Relaxed structures: Zr2MoFe3

In Zr2MoFe3, one Zr atom in 12 was replaced by Nb or Hf. All runs used one cell of 36 atoms, in which the atoms and the lattice relaxed.

Zr2MoFe3 (R-3m), spin-polarized, relaxed in r2SCAN:
{"group": "R-3m", "cell": {"a": 5.093, "c": 12.569}, "sites": [["Fe", "9d", 0, 0.5, 0.5], ["Mo", "3a", 0, 0, 0], ["Zr", "6c", 0, 0, 0.376]]}

Zr2MoFe3 (started in R-3m), spin-polarized, relaxed in PBEsol (doubtful: it relaxed to a cell whose proportions differ from the given one's by over 8%):
{"group": "C2/m", "cell": {"a": 8.366, "b": 5.078, "c": 4.892, "beta": 122.68}, "sites": [["Fe", "2c", 0, 0, 0.5], ["Fe", "4e", 0.25, 0.25, 0], ["Mo", "2a", 0, 0, 0], ["Zr", "4i", 0.1251, 0.5, 0.3746]]}

Nb substituting for Zr in Zr2MoFe3 (R-3m), 1 in 12, spin-polarized, relaxed in r2SCAN:
36
Lattice="0 2.933 8.3722 0 -8.7968 -0.001 7.6186 -4.3984 -0.0005" pbc="T T T"
Mo 2.54 -4.398 0.001
Mo 0 0.001 0.001
Zr 7.616 -10.266 0.537
Zr 5.079 -5.858 0.537
Zr 2.542 -1.47 0.538
Fe 5.079 -10.26 2.095
Fe 1.273 -8.064 2.099
Fe 3.814 -8.066 2.097
Fe 6.344 -8.066 2.097
Fe 2.542 -5.867 2.099
Fe 7.617 -5.867 2.099
Fe 1.267 -3.666 2.099
Fe 3.813 -3.661 2.098
Fe 6.345 -3.661 2.098
Zr 7.607 -10.256 3.659
Zr 5.079 -5.877 3.658
Zr 2.551 -1.459 3.66
Mo 2.571 -7.349 4.19
Mo 7.587 -7.349 4.19
Mo 5.079 -2.895 4.193
Nb 5.079 -8.797 4.685
Zr 2.54 -4.398 4.72
Zr 0 0.001 4.721
Fe 7.607 -8.799 6.275
Fe 1.273 -6.599 6.275
Fe 3.818 -6.607 6.274
Fe 6.341 -6.607 6.274
Fe 5.079 -4.394 6.274
Fe 1.266 -2.201 6.276
Fe 3.812 -2.186 6.276
Fe 6.346 -2.186 6.276
Fe 2.551 -0.002 6.276
Zr 5.079 -8.795 7.8
Zr 2.541 -4.399 7.835
Zr 7.617 -4.399 7.835
Mo 5.079 -5.865 8.37

Nb substituting for Zr in Zr2MoFe3 (R-3m), 1 in 12, spin-polarized, relaxed in PBEsol (doubtful: it relaxed to a cell whose proportions differ from the given one's by over 8%):
36
Lattice="0 2.9243 7.8343 0 -8.7672 -0.0022 7.5922 -4.3836 -0.0011" pbc="T T T"
Mo 2.532 -4.383 0.005
Mo 7.591 -4.383 0.005
Zr 7.586 -10.231 0.491
Zr 5.061 -5.839 0.491
Zr 2.537 -1.463 0.493
Fe 5.061 -10.221 1.962
Fe 1.271 -8.037 1.962
Fe 3.806 -8.042 1.969
Fe 6.317 -8.042 1.969
Fe 2.534 -5.849 1.963
Fe 7.589 -5.849 1.963
Fe 1.26 -3.654 1.963
Fe 3.802 -3.645 1.958
Fe 6.321 -3.645 1.958
Zr 7.59 -10.227 3.433
Zr 5.061 -5.847 3.433
Zr 2.533 -1.46 3.435
Mo 2.555 -7.319 3.922
Mo 7.568 -7.319 3.922
Mo 5.061 -2.892 3.924
Nb 5.061 -8.765 4.358
Zr 2.531 -4.382 4.407
Zr 0 0.002 4.408
Fe 7.577 -8.772 5.871
Fe 1.272 -6.578 5.873
Fe 3.808 -6.586 5.869
Fe 6.315 -6.586 5.869
Fe 5.061 -4.373 5.871
Fe 1.259 -2.194 5.874
Fe 3.799 -2.173 5.871
Fe 6.324 -2.173 5.871
Fe 2.546 -0.005 5.873
Zr 5.061 -8.766 7.282
Zr 2.531 -4.383 7.344
Zr -0.001 0.001 7.346
Mo 5.061 -5.844 7.829

Hf substituting for Zr in Zr2MoFe3 (R-3m), 1 in 12, spin-polarized, relaxed in r2SCAN:
36
Lattice="0 2.9383 8.3737 0 -8.8147 -0.0002 7.6342 -4.4074 -0.0001" pbc="T T T"
Mo 5.09 -8.814 0
Mo 2.544 -4.408 0.001
Mo 0.001 -0.001 0.001
Zr 7.632 -10.284 0.535
Zr 5.09 -5.877 0.536
Zr 2.547 -1.469 0.535
Fe 5.09 -10.28 2.101
Fe 1.273 -8.08 2.094
Fe 3.821 -8.083 2.101
Fe 6.358 -8.083 2.101
Fe 2.545 -5.877 2.094
Fe 1.272 -3.673 2.094
Fe 3.818 -3.672 2.094
Fe 6.361 -3.672 2.094
Fe -0.001 -1.47 2.094
Zr 7.63 -10.282 3.652
Zr 5.09 -5.881 3.653
Zr 2.549 -1.467 3.653
Mo 2.551 -7.349 4.187
Mo 7.628 -7.349 4.187
Mo 5.09 -2.931 4.188
Hf 5.09 -8.815 4.724
Zr 2.545 -4.407 4.723
Zr 0 0 4.723
Fe 7.626 -8.816 6.275
Fe 1.273 -6.612 6.279
Fe 3.823 -6.618 6.276
Fe 6.356 -6.618 6.276
Fe 5.09 -4.406 6.28
Fe 1.272 -2.204 6.279
Fe 3.82 -2.195 6.275
Fe 6.359 -2.195 6.275
Fe 2.553 -0.002 6.275
Zr 5.09 -8.814 7.834
Zr 2.546 -4.408 7.836
Zr 7.633 -4.408 7.836

Hf substituting for Zr in Zr2MoFe3 (R-3m), 1 in 12, spin-polarized, relaxed in PBEsol (doubtful: it relaxed to a cell whose proportions differ from the given one's by over 8%):
36
Lattice="0 2.9302 7.835 0 -8.7877 -0.0011 7.6116 -4.3939 -0.0005" pbc="T T T"
Mo 5.074 -8.787 0.001
Mo 2.537 -4.394 0.001
Mo 0.001 0 0.001
Zr 0 -5.857 0.488
Zr 5.074 -5.858 0.488
Zr 2.537 -1.463 0.488
Fe 5.074 -10.247 1.966
Fe 1.269 -8.055 1.958
Fe 3.81 -8.057 1.965
Fe 6.339 -8.057 1.965
Fe 2.537 -5.859 1.958
Fe 1.268 -3.661 1.958
Fe 3.806 -3.662 1.96
Fe 6.343 -3.662 1.96
Fe 0.001 -1.465 1.959
Zr 7.61 -10.252 3.428
Zr 5.074 -5.861 3.428
Zr 2.539 -1.464 3.429
Mo 2.542 -7.325 3.915
Mo 7.607 -7.325 3.915
Mo 5.074 -2.923 3.916
Hf 5.074 -8.786 4.395
Zr 2.537 -4.393 4.405
Zr 0 0.001 4.405
Fe 7.601 -8.789 5.871
Fe 1.27 -6.591 5.875
Fe 3.813 -6.598 5.872
Fe 6.336 -6.598 5.872
Fe 5.074 -4.391 5.876
Fe 1.267 -2.197 5.876
Fe 3.809 -2.186 5.872
Fe 6.339 -2.186 5.872
Fe 2.547 -0.001 5.872
Zr 5.074 -8.787 7.35
Zr 2.538 -4.394 7.345
Zr 0 0 7.346
